Relaxed structures: Ga3Al2B3P8

In Ga3Al2B3P8, a fraction x of the Ga atoms was replaced by In. Every composition used one cell of 16 atoms with 3 of these sites, and the atoms and the lattice relaxed.

Ga3Al2B3P8 (P222), relaxed in PBEsol (VASP):
{"group": "P222", "cell": {"a": 5.039, "b": 5.075, "c": 10.428}, "sites": [["Al", "2q", 0, 0, 0.2445], ["B", "1b", 0.5, 0, 0], ["B", "1c", 0, 0.5, 0], ["B", "1g", 0, 0.5, 0.5], ["Ga", "1f", 0.5, 0, 0.5], ["Ga", "2t", 0.5, 0.5, 0.2436], ["P", "4u", 0.2221, 0.2779, 0.616], ["P", "4u", 0.254, 0.2451, 0.102]]}

Ga3Al2B3P8 (P222), relaxed in MS2 (VASP):
{"group": "P222", "cell": {"a": 5.052, "b": 5.08, "c": 10.388}, "sites": [["Al", "2q", 0, 0, 0.2445], ["B", "1b", 0.5, 0, 0], ["B", "1c", 0, 0.5, 0], ["B", "1g", 0, 0.5, 0.5], ["Ga", "1f", 0.5, 0, 0.5], ["Ga", "2t", 0.5, 0.5, 0.2453], ["P", "4u", 0.2226, 0.2768, 0.6161], ["P", "4u", 0.255, 0.2452, 0.1035]]}

InGa2Al2B3P8 (P2), relaxed in PBEsol (VASP):
{"group": "P2", "cell": {"a": 5.085, "b": 10.604, "c": 5.099, "beta": 90.02}, "sites": [["Al", "1a", 0, 0.2432, 0], ["Al", "1a", 0, 0.7552, 0], ["B", "1b", 0, 0.506, 0.5], ["B", "1b", 0, 0.9947, 0.5], ["B", "1c", 0.5, 0.9948, 0], ["Ga", "1c", 0.5, 0.5043, 0], ["Ga", "1d", 0.5, 0.7565, 0.5], ["In", "1d", 0.5, 0.2453, 0.5], ["P", "2e", 0.2078, 0.3925, 0.2664], ["P", "2e", 0.2249, 0.619, 0.7207], ["P", "2e", 0.2441, 0.0938, 0.764], ["P", "2e", 0.2557, 0.8947, 0.2466]]}

InGa2Al2B3P8 (P2), relaxed in MS2 (VASP):
{"group": "P2", "cell": {"a": 5.098, "b": 10.589, "c": 5.1, "beta": 90.01}, "sites": [["Al", "1a", 0, 0.2454, 0], ["Al", "1a", 0, 0.7565, 0], ["B", "1b", 0, 0.0057, 0.5], ["B", "1b", 0, 0.4934, 0.5], ["B", "1c", 0.5, 0.0056, 0], ["Ga", "1c", 0.5, 0.4959, 0], ["Ga", "1d", 0.5, 0.2433, 0.5], ["In", "1d", 0.5, 0.7541, 0.5], ["P", "2e", 0.2079, 0.6074, 0.7344], ["P", "2e", 0.2264, 0.3805, 0.2791], ["P", "2e", 0.2445, 0.9053, 0.2354], ["P", "2e", 0.2562, 0.1068, 0.7537]]}

In2GaAl2B3P8 (P222), relaxed in PBEsol (VASP):
{"group": "P222", "cell": {"a": 5.12, "b": 5.135, "c": 10.787}, "sites": [["Al", "2q", 0, 0, 0.2436], ["B", "1b", 0.5, 0, 0], ["B", "1c", 0, 0.5, 0], ["B", "1f", 0.5, 0, 0.5], ["Ga", "1g", 0, 0.5, 0.5], ["In", "2t", 0.5, 0.5, 0.2451], ["P", "4u", 0.2375, 0.2457, 0.9028], ["P", "4u", 0.2679, 0.2108, 0.3893]]}

In3Al2B3P8 (P222), relaxed in PBEsol (VASP):
{"group": "P222", "cell": {"a": 5.193, "b": 5.221, "c": 10.793}, "sites": [["Al", "2q", 0, 0, 0.2407], ["B", "1b", 0.5, 0, 0], ["B", "1c", 0, 0.5, 0], ["B", "1f", 0.5, 0, 0.5], ["In", "1g", 0, 0.5, 0.5], ["In", "2t", 0.5, 0.5, 0.2429], ["P", "4u", 0.2357, 0.248, 0.9035], ["P", "4u", 0.2793, 0.198, 0.3833]]}

In3Al2B3P8 (P222), relaxed in MS2 (VASP):
{"group": "P222", "cell": {"a": 5.197, "b": 5.252, "c": 10.791}, "sites": [["Al", "2q", 0, 0, 0.2411], ["B", "1b", 0.5, 0, 0], ["B", "1c", 0, 0.5, 0], ["B", "1f", 0.5, 0, 0.5], ["In", "1g", 0, 0.5, 0.5], ["In", "2t", 0.5, 0.5, 0.2438], ["P", "4u", 0.2348, 0.2489, 0.9022], ["P", "4u", 0.279, 0.1978, 0.3832]]}
